Computed properties of Re3Pt12Ni (P4/mmm)

This crystal was modelled from Mn3Pt12Cu (P4/mmm) by replacing Mn by Re, then replacing Cu by Ni.

Structure relaxed by r2SCAN in our DFT code. Relaxed separately: the hybrid HSE06 (our DFT code), PBEsol (our DFT code) and the machine-learned potential PET-OMat-S.

Computing times, on virtual CPUs of a shared AMD EPYC server
Method | k-points | One run
r2SCAN (our DFT code) | 8×8×2 | 1.8 min on 2 CPUs
PBEsol (our DFT code) | 8×8×2 | 74 s on 2 CPUs
r2SCAN+rVV10 (our DFT code) | 8×8×2 | 79 s on 2 CPUs
MS-PBEl (VASP) | 8×8×2 | not given
HSE06 (our DFT code) | 8×8×2 | 2.6 min on 16 CPUs
PET-OMat-S | n/a | under 1 s on 1 CPU
PBEsol+DMFT (w2dynamics) | 10×10×2 | not given
One run is the wall time to compute the 16-atom cell from scratch, at fixed geometry with those k-points, plus any analysis of its bands, orbitals and charges, which differs between methods. DMFT's k-points and times are for primitive cells, which can have fewer atoms, and one run covers its bands and all the iterations of its loop.

r2SCAN tends to overstate a metal's moments. HSE06 tends to make a metal's bands too wide and its moments too large, so a GGA is often nearer to measurement. The density of states is a broadened average over interpolated bands, and can be 20% or more from the value at the Fermi level itself. The spins were started parallel, and another order may lie lower.

The crystal is tetragonal, P4/mmm (No. 123), with a = 3.921 Å, c = 15.587 Å. Its sites are Re 1a (0, 0, 0), 2g (0, 0, 0.2561); Ni 1b (0, 0, 1/2); Pt 1c (1/2, 1/2, 0), 1d (1/2, 1/2, 1/2), 2h (1/2, 1/2, 0.2520), 4i (0, 1/2, 0.1271), 4i (0, 1/2, 0.3758).

Property | Method and value
Formation energy (eV/atom) | r2SCAN gives 0.030, PBEsol gives 0.026, PET-OMat-S gives 0.023
Spin moment per atom (μB) | r2SCAN gives 0.43, HSE06 gives 0.55, PBEsol gives 0.05
Volume per atom (Å³) | r2SCAN gives 14.98, PBEsol gives 14.63, PET-OMat-S gives 15.23
Bulk modulus (GPa) | PET-OMat-S gives 248
Density of states within 0.4 eV of E_F (states/eV per atom) | r2SCAN gives 0.97, HSE06 gives 0.56, PBEsol gives 1.24

It has no band gap in r2SCAN, and the states at the Fermi level are mainly Pt d and Re d. It has none in HSE06 either. Dynamical mean-field theory (PBEsol+DMFT in w2dynamics; U = 8.5 eV and J = 0.93 eV on Ni d) describes the paramagnet at 600 K. Such results depend on U and J. The paramagnet is a Fermi liquid. It has a mass enhancement of 1.3 and no large unscreened d moment.

At 0 K, PET-OMat-S finds no imaginary vibration in a supercell of 64 atoms. In r2SCAN it is unstable against its elements.